Relaxed structures: CuCdGaO3

Hydrostatic pressure was applied to CuCdGaO3. The atoms and the lattice relaxed at each pressure.

CuCdGaO3 (P3m1), unstable to distortion according to a learned potential, relaxed in PBEsol (Quantum ESPRESSO):
{"group": "P3m1", "cell": {"a": 3.046, "c": 8.193}, "sites": [["Cd", "1b", "1/3", "2/3", 0.0087], ["Cu", "1a", 0, 0, 0.326], ["Ga", "1c", "2/3", "1/3", 0.6523], ["O", "1a", 0, 0, 0.7875], ["O", "1b", "1/3", "2/3", 0.5352], ["O", "1c", "2/3", "1/3", 0.1902]]}

CuCdGaO3 (P3m1), unstable to distortion according to a learned potential, relaxed in AM05+U (VASP):
{"group": "P3m1", "cell": {"a": 3.068, "c": 8.101}, "sites": [["Cd", "1b", "1/3", "2/3", 0.009], ["Cu", "1a", 0, 0, 0.3216], ["Ga", "1c", "2/3", "1/3", 0.6526], ["O", "1a", 0, 0, 0.7937], ["O", "1b", "1/3", "2/3", 0.5408], ["O", "1c", "2/3", "1/3", 0.1823]]}

CuCdGaO3 (P3m1), at 4 GPa, relaxed in r2SCAN (VASP):
{"group": "P3m1", "cell": {"a": 3.04, "c": 8.138}, "sites": [["Cd", "1b", "1/3", "2/3", 0.0084], ["Cu", "1a", 0, 0, 0.3275], ["Ga", "1c", "2/3", "1/3", 0.6526], ["O", "1a", 0, 0, 0.7887], ["O", "1b", "1/3", "2/3", 0.537], ["O", "1c", "2/3", "1/3", 0.1858]]}

CuCdGaO3 (P3m1), at 4 GPa, relaxed in PBEsol (Quantum ESPRESSO):
{"group": "P3m1", "cell": {"a": 3.021, "c": 8.119}, "sites": [["Cd", "1b", "1/3", "2/3", 0.0092], ["Cu", "1a", 0, 0, 0.3287], ["Ga", "1c", "2/3", "1/3", 0.6516], ["O", "1a", 0, 0, 0.7867], ["O", "1b", "1/3", "2/3", 0.5324], ["O", "1c", "2/3", "1/3", 0.1914]]}

CuCdGaO3 (P3m1), at 4 GPa, relaxed in AM05+U (VASP):
{"group": "P3m1", "cell": {"a": 3.043, "c": 8.001}, "sites": [["Cd", "1b", "1/3", "2/3", 0.0096], ["Cu", "1a", 0, 0, 0.3253], ["Ga", "1c", "2/3", "1/3", 0.6512], ["O", "1a", 0, 0, 0.7924], ["O", "1b", "1/3", "2/3", 0.5369], ["O", "1c", "2/3", "1/3", 0.1846]]}

CuCdGaO3 (P3m1), at 8 GPa, relaxed in r2SCAN (VASP):
{"group": "P3m1", "cell": {"a": 3.018, "c": 8.074}, "sites": [["Cd", "1b", "1/3", "2/3", 0.0085], ["Cu", "1a", 0, 0, 0.3289], ["Ga", "1c", "2/3", "1/3", 0.6522], ["O", "1a", 0, 0, 0.7884], ["O", "1b", "1/3", "2/3", 0.535], ["O", "1c", "2/3", "1/3", 0.187]]}

CuCdGaO3 (P3m1), at 8 GPa, relaxed in PBEsol (Quantum ESPRESSO):
{"group": "P3m1", "cell": {"a": 2.999, "c": 8.055}, "sites": [["Cd", "1b", "1/3", "2/3", 0.0092], ["Cu", "1a", 0, 0, 0.3305], ["Ga", "1c", "2/3", "1/3", 0.6513], ["O", "1a", 0, 0, 0.7864], ["O", "1b", "1/3", "2/3", 0.5304], ["O", "1c", "2/3", "1/3", 0.1922]]}

CuCdGaO3 (P3m1), at 8 GPa, relaxed in AM05+U (VASP):
{"group": "P3m1", "cell": {"a": 3.021, "c": 7.919}, "sites": [["Cd", "1b", "1/3", "2/3", 0.01], ["Cu", "1a", 0, 0, 0.328], ["Ga", "1c", "2/3", "1/3", 0.6502], ["O", "1a", 0, 0, 0.7916], ["O", "1b", "1/3", "2/3", 0.534], ["O", "1c", "2/3", "1/3", 0.1862]]}

CuCdGaO3 (P3m1), at 12 GPa, relaxed in r2SCAN (VASP):
{"group": "P3m1", "cell": {"a": 2.999, "c": 8.014}, "sites": [["Cd", "1b", "1/3", "2/3", 0.0086], ["Cu", "1a", 0, 0, 0.3305], ["Ga", "1c", "2/3", "1/3", 0.6517], ["O", "1a", 0, 0, 0.788], ["O", "1b", "1/3", "2/3", 0.5331], ["O", "1c", "2/3", "1/3", 0.1881]]}

CuCdGaO3 (P3m1), at 12 GPa, relaxed in PBEsol (Quantum ESPRESSO):
{"group": "P3m1", "cell": {"a": 2.98, "c": 7.999}, "sites": [["Cd", "1b", "1/3", "2/3", 0.0091], ["Cu", "1a", 0, 0, 0.3319], ["Ga", "1c", "2/3", "1/3", 0.651], ["O", "1a", 0, 0, 0.7863], ["O", "1b", "1/3", "2/3", 0.5289], ["O", "1c", "2/3", "1/3", 0.1927]]}

CuCdGaO3 (P3m1), at 12 GPa, relaxed in AM05+U (VASP):
{"group": "P3m1", "cell": {"a": 3.002, "c": 7.85}, "sites": [["Cd", "1b", "1/3", "2/3", 0.0101], ["Cu", "1a", 0, 0, 0.3298], ["Ga", "1c", "2/3", "1/3", 0.6495], ["O", "1a", 0, 0, 0.7911], ["O", "1b", "1/3", "2/3", 0.5319], ["O", "1c", "2/3", "1/3", 0.1876]]}
